Crystal record: NaScTi2O6 (I-42m)

The starting structure is that of SrTiO3 (I4/mcm), with Sr replaced by equal parts of Na and Sc in one ordered arrangement.

Method
We optimised the atoms and lattice with plane-wave PBE in VASP, keeping the symmetry. We then ran rSCAN (VASP) on the result. For comparison we relaxed it with the machine-learned potential SevenNet-l3i5.

Computing times, on virtual CPUs of a shared server
Method | k-points | One run
PBE (VASP) | 6×6×6 | 3.3 min on 1 CPU
rSCAN (VASP) | 6×6×6 | 7.1 min on 2 CPUs
SevenNet-l3i5 | n/a | 1.2 s on 1 CPU
One run is the wall time to compute the 10-atom cell from scratch, at fixed geometry with those k-points, plus any analysis of its bands, orbitals and charges, which differs between methods.

A machine-learned potential finds that this structure, once disturbed, distorts and gains at least 71 meV per atom.

Structure
Tetragonal, I-42m (No. 121), with a = 5.292 Å, c = 7.775 Å
O 8i (0.325, 0.325, 0.220), 4c (0, 1/2, 0)
Na 2a (0, 0, 0)
Sc 2b (0, 0, 1/2)
Ti 4d (0, 1/2, 1/4)

Sc has 8 O at 2.15 to 2.65 Å.

Stability
At 0 K, SevenNet-l3i5 finds it unstable, with imaginary vibration at the zone centre (down to 221i cm⁻¹).

Properties
Band gap (eV): PBE gives 2.08, rSCAN gives 2.45
Formation energy (eV/atom): PBE gives −2.909, SevenNet-l3i5 gives −2.890
Volume per atom (Å³): PBE gives 10.89, SevenNet-l3i5 gives 10.90
Harmonic-mean electron mass (m_e): PBE gives 1.297
Harmonic-mean hole mass (m_e): PBE gives 1.05

In PBE the gap is direct; the valence edge is mainly O p; the conduction edge is mainly Ti d.